Relaxed structures: GaB4As3PSb

A uniaxial stress strained GaB4As3PSb along [100]. Positive strain is tensile. Indices refer to the conventional cell of the ordered crystal (P1). On the tetragonal axes of the simpler crystal in which As and P aren't told apart, [100] is of the type <001>. The atoms and the rest of the lattice relaxed, so that the only stress is the imposed one.

GaB4As3PSb (P1), relaxed in SG4 (VASP):
10
Lattice="2.4791 3.9058 3.9196 2.5183 -3.9059 -3.9204 -2.4751 3.9183 -3.932" pbc="T T T"
P 1.108 -0.857 -6.154
B 0.188 0.776 -5.551
As 1.455 2.245 -4.788
Ga -0.034 3.884 -3.886
B 2.462 1.654 -3.061
As 1.088 0.892 -1.688
B -0.161 2.353 -0.883
Sb 1.252 3.917 -0.02
As 3.918 1.655 0.851
B 2.606 3.077 1.589

GaB4As3PSb (P1), -0.8% uniaxial strain along [100], relaxed in r2SCAN (our DFT code):
10
Lattice="2.4727 3.9388 3.9526 2.5094 -3.9386 -3.9521 -2.4684 3.9501 -3.9641" pbc="T T T"
B 0.179 0.78 -5.596
As 1.439 2.267 -4.823
Ga -0.029 3.92 -3.922
B 2.455 1.667 -3.092
P -1.395 3.079 -2.259
As 1.094 0.892 -1.694
B -0.153 2.368 -0.883
Sb 1.249 3.949 -0.017
As 3.895 1.667 0.856
B 2.593 3.108 1.605

GaB4As3PSb (P1), -0.8% uniaxial strain along [100], relaxed in PBEsol (our DFT code):
10
Lattice="2.4633 3.9217 3.9356 2.5007 -3.9217 -3.9354 -2.4592 3.9337 -3.9476" pbc="T T T"
B 0.18 0.778 -5.572
As 1.441 2.253 -4.805
Ga -0.032 3.902 -3.904
B 2.446 1.659 -3.077
P -1.397 3.063 -2.244
As 1.084 0.892 -1.693
B -0.154 2.36 -0.881
Sb 1.244 3.933 -0.018
As 3.888 1.663 0.855
B 2.585 3.093 1.597

GaB4As3PSb (P1), -0.8% uniaxial strain along [100], relaxed in SG4 (VASP):
10
Lattice="2.4594 3.9138 3.9278 2.498 -3.9139 -3.9284 -2.4554 3.9266 -3.9406" pbc="T T T"
P 1.1 -0.859 -6.166
B 0.186 0.776 -5.564
As 1.443 2.249 -4.798
Ga -0.035 3.893 -3.895
B 2.443 1.659 -3.069
As 1.08 0.894 -1.692
B -0.159 2.357 -0.883
Sb 1.242 3.926 -0.02
As 3.886 1.659 0.853
B 2.585 3.085 1.593

GaB4As3PSb (P1), -1.6% uniaxial strain along [100], relaxed in r2SCAN (our DFT code):
10
Lattice="2.4529 3.9462 3.9603 2.489 -3.946 -3.9596 -2.4486 3.9578 -3.972" pbc="T T T"
B 0.177 0.781 -5.608
As 1.427 2.271 -4.833
Ga -0.03 3.927 -3.93
B 2.435 1.671 -3.099
P -1.383 3.084 -2.263
As 1.086 0.894 -1.698
B -0.152 2.371 -0.884
Sb 1.239 3.957 -0.017
As 3.863 1.67 0.858
B 2.572 3.115 1.61

GaB4As3PSb (P1), -1.6% uniaxial strain along [100], relaxed in PBEsol (our DFT code):
10
Lattice="2.4436 3.9298 3.9438 2.4804 -3.9297 -3.9435 -2.4395 3.942 -3.9561" pbc="T T T"
B 0.179 0.779 -5.585
As 1.428 2.258 -4.816
Ga -0.032 3.91 -3.912
B 2.426 1.664 -3.085
P -1.385 3.069 -2.248
As 1.076 0.894 -1.697
B -0.153 2.364 -0.882
Sb 1.234 3.941 -0.018
As 3.856 1.667 0.857
B 2.564 3.101 1.601

GaB4As3PSb (P1), -1.6% uniaxial strain along [100], relaxed in SG4 (VASP):
10
Lattice="2.4397 3.9222 3.9364 2.4778 -3.9221 -3.9368 -2.4357 3.9352 -3.9494" pbc="T T T"
P 1.092 -0.861 -6.179
B 0.184 0.777 -5.578
As 1.43 2.254 -4.81
Ga -0.035 3.901 -3.903
B 2.423 1.664 -3.077
As 1.072 0.896 -1.696
B -0.158 2.36 -0.884
Sb 1.232 3.934 -0.02
As 3.854 1.663 0.855
B 2.564 3.093 1.598

GaB4As3PSb (P1), -2.4% uniaxial strain along [100], relaxed in r2SCAN (our DFT code):
10
Lattice="2.4331 3.954 3.9683 2.4687 -3.9538 -3.9675 -2.4287 3.9658 -3.9803" pbc="T T T"
B 0.175 0.782 -5.621
As 1.414 2.275 -4.843
Ga -0.03 3.935 -3.938
B 2.415 1.676 -3.107
P -1.372 3.09 -2.267
As 1.078 0.896 -1.702
B -0.15 2.375 -0.885
Sb 1.229 3.965 -0.017
As 3.831 1.674 0.86
B 2.551 3.122 1.614

GaB4As3PSb (P1), -2.4% uniaxial strain along [100], relaxed in PBEsol (our DFT code):
10
Lattice="2.4238 3.9381 3.9524 2.4601 -3.938 -3.9519 -2.4197 3.9506 -3.9649" pbc="T T T"
B 0.177 0.78 -5.599
As 1.416 2.262 -4.827
Ga -0.032 3.918 -3.921
B 2.406 1.669 -3.093
P -1.373 3.075 -2.252
As 1.068 0.896 -1.701
B -0.152 2.367 -0.882
Sb 1.224 3.95 -0.018
As 3.824 1.671 0.859
B 2.543 3.109 1.606

GaB4As3PSb (P1), -2.4% uniaxial strain along [100], relaxed in SG4 (VASP):
10
Lattice="2.42 3.9308 3.9453 2.4575 -3.9307 -3.9456 -2.4159 3.9441 -3.9586" pbc="T T T"
P 1.083 -0.863 -6.192
B 0.183 0.778 -5.592
As 1.418 2.258 -4.821
Ga -0.035 3.91 -3.912
B 2.404 1.67 -3.086
As 1.065 0.898 -1.7
B -0.157 2.364 -0.884
Sb 1.222 3.943 -0.02
As 3.823 1.668 0.858
B 2.543 3.102 1.603

GaB4As3PSb (P1), -2.4% uniaxial strain along [100], other dimensions held, relaxed in r2SCAN (our DFT code):
10
Lattice="2.4326 3.9316 3.9453 2.4692 -3.9316 -3.945 -2.4285 3.9429 -3.9567" pbc="T T T"
B 0.176 0.778 -5.588
As 1.416 2.262 -4.815
Ga -0.03 3.912 -3.914
B 2.415 1.665 -3.088
P -1.373 3.072 -2.253
As 1.077 0.891 -1.692
B -0.151 2.362 -0.88
Sb 1.228 3.942 -0.017
As 3.832 1.664 0.855
B 2.551 3.103 1.604

GaB4As3PSb (P1), -2.4% uniaxial strain along [100], other dimensions held, relaxed in PBEsol (our DFT code):
10
Lattice="2.4234 3.914 3.9277 2.4605 -3.914 -3.9276 -2.4195 3.9258 -3.9394" pbc="T T T"
P 1.086 -0.859 -6.165
B 0.178 0.776 -5.563
As 1.418 2.248 -4.797
Ga -0.032 3.893 -3.896
B 2.406 1.657 -3.073
As 1.067 0.891 -1.69
B -0.152 2.353 -0.877
Sb 1.224 3.925 -0.018
As 3.826 1.66 0.854
B 2.544 3.088 1.595

GaB4As3PSb (P1), -2.4% uniaxial strain along [100], other dimensions held, relaxed in SG4 (VASP):
10
Lattice="2.4197 3.9059 3.9197 2.4578 -3.9059 -3.9203 -2.4157 3.9183 -3.9321" pbc="T T T"
P 1.082 -0.858 -6.152
B 0.184 0.774 -5.555
As 1.419 2.244 -4.79
Ga -0.035 3.884 -3.886
B 2.403 1.657 -3.064
As 1.063 0.893 -1.689
B -0.157 2.35 -0.879
Sb 1.222 3.918 -0.02
As 3.824 1.656 0.852
B 2.544 3.08 1.592
